Relaxed structures: La4Sc

In La4Sc at 2 GPa, every Sc atom was replaced by Zr, Lu or Hf. Each began in the structure of La4Sc, and the atoms and the lattice relaxed at 2 GPa within its symmetry.

La4Sc (R-3m), at 2 GPa, relaxed in OFR2 (VASP):
{"group": "R-3m", "cell": {"a": 3.53, "c": 42.72}, "sites": [["La", "6c", 0, 0, 0.202], ["La", "6c", 0, 0, 0.396], ["Sc", "3a", 0, 0, 0]]}

La4Sc (R-3m), at 2 GPa, relaxed in r2SCAN+D3(BJ)-ATM (our DFT code):
{"group": "R-3m", "cell": {"a": 3.551, "c": 42.821}, "sites": [["La", "6c", 0, 0, 0.2021], ["La", "6c", 0, 0, 0.3954], ["Sc", "3a", 0, 0, 0]]}

La4Sc (R-3m), at 2 GPa, relaxed in HISS (our DFT code):
{"group": "R-3m", "cell": {"a": 3.67, "c": 44.246}, "sites": [["La", "6c", 0, 0, 0.2011], ["La", "6c", 0, 0, 0.3934], ["Sc", "3a", 0, 0, 0]]}

La4Sc (R-3m), at 2 GPa, relaxed in optB88-vdW (CP2K):
{"group": "R-3m", "cell": {"a": 3.628, "c": 43.755}, "sites": [["La", "6c", 0, 0, 0.2018], ["La", "6c", 0, 0, 0.3943], ["Sc", "3a", 0, 0, 0]]}

La4Zr (R-3m), at 2 GPa, relaxed in r2SCAN (our DFT code):
{"group": "R-3m", "cell": {"a": 3.513, "c": 43.506}, "sites": [["La", "6c", 0, 0, 0.2023], ["La", "6c", 0, 0, 0.3952], ["Zr", "3a", 0, 0, 0]]}

La4Zr (R-3m), at 2 GPa, relaxed in PBEsol (our DFT code):
{"group": "R-3m", "cell": {"a": 3.438, "c": 42.459}, "sites": [["La", "6c", 0, 0, 0.202], ["La", "6c", 0, 0, 0.3958], ["Zr", "3a", 0, 0, 0]]}

La4Zr (R-3m), at 2 GPa, relaxed in HISS (our DFT code):
{"group": "R-3m", "cell": {"a": 3.583, "c": 44.705}, "sites": [["La", "6c", 0, 0, 0.2011], ["La", "6c", 0, 0, 0.3934], ["Zr", "3a", 0, 0, 0]]}

La4Zr (R-3m), at 2 GPa, relaxed in optB88-vdW (CP2K):
{"group": "R-3m", "cell": {"a": 3.575, "c": 44.05}, "sites": [["La", "6c", 0, 0, 0.2017], ["La", "6c", 0, 0, 0.3938], ["Zr", "3a", 0, 0, 0]]}

La4Lu (R-3m), at 2 GPa, relaxed in r2SCAN (our DFT code):
{"group": "R-3m", "cell": {"a": 3.609, "c": 43.979}, "sites": [["La", "6c", 0, 0, 0.2012], ["La", "6c", 0, 0, 0.3973], ["Lu", "3a", 0, 0, 0]]}

La4Lu (R-3m), at 2 GPa, relaxed in PBEsol (our DFT code):
{"group": "R-3m", "cell": {"a": 3.523, "c": 42.863}, "sites": [["La", "6c", 0, 0, 0.2009], ["La", "6c", 0, 0, 0.3982], ["Lu", "3a", 0, 0, 0]]}

La4Lu (R-3m), at 2 GPa, relaxed in HISS (our DFT code):
{"group": "R-3m", "cell": {"a": 3.705, "c": 44.913}, "sites": [["La", "6c", 0, 0, 0.201], ["La", "6c", 0, 0, 0.3966], ["Lu", "3a", 0, 0, 0]]}

La4Lu (R-3m), at 2 GPa, relaxed in optB88-vdW (CP2K):
{"group": "R-3m", "cell": {"a": 3.648, "c": 44.493}, "sites": [["La", "6c", 0, 0, 0.2011], ["La", "6c", 0, 0, 0.3963], ["Lu", "3a", 0, 0, 0]]}

La4Hf (R-3m), at 2 GPa, relaxed in r2SCAN (our DFT code):
{"group": "R-3m", "cell": {"a": 3.494, "c": 43.493}, "sites": [["Hf", "3a", 0, 0, 0], ["La", "6c", 0, 0, 0.2026], ["La", "6c", 0, 0, 0.3948]]}

La4Hf (R-3m), at 2 GPa, relaxed in PBEsol (our DFT code):
{"group": "R-3m", "cell": {"a": 3.426, "c": 42.46}, "sites": [["Hf", "3a", 0, 0, 0], ["La", "6c", 0, 0, 0.202], ["La", "6c", 0, 0, 0.3954]]}

La4Hf (R-3m), at 2 GPa, relaxed in OFR2 (VASP):
{"group": "R-3m", "cell": {"a": 3.448, "c": 42.834}, "sites": [["Hf", "3a", 0, 0, 0], ["La", "6c", 0, 0, 0.2024], ["La", "6c", 0, 0, 0.3952]]}

La4Hf (R-3m), at 2 GPa, relaxed in r2SCAN+D3(BJ)-ATM (our DFT code):
{"group": "R-3m", "cell": {"a": 3.47, "c": 43.108}, "sites": [["Hf", "3a", 0, 0, 0], ["La", "6c", 0, 0, 0.2025], ["La", "6c", 0, 0, 0.3952]]}

La4Hf (R-3m), at 2 GPa, relaxed in HISS (our DFT code):
{"group": "R-3m", "cell": {"a": 3.57, "c": 44.741}, "sites": [["Hf", "3a", 0, 0, 0], ["La", "6c", 0, 0, 0.2012], ["La", "6c", 0, 0, 0.3931]]}

La4Hf (R-3m), at 2 GPa, relaxed in HSE06 (our DFT code):
{"group": "R-3m", "cell": {"a": 3.538, "c": 44.213}, "sites": [["Hf", "3a", 0, 0, 0], ["La", "6c", 0, 0, 0.2013], ["La", "6c", 0, 0, 0.3937]]}

La4Hf (R-3m), at 2 GPa, relaxed in optB88-vdW (CP2K):
{"group": "R-3m", "cell": {"a": 3.562, "c": 44.167}, "sites": [["Hf", "3a", 0, 0, 0], ["La", "6c", 0, 0, 0.2016], ["La", "6c", 0, 0, 0.3937]]}
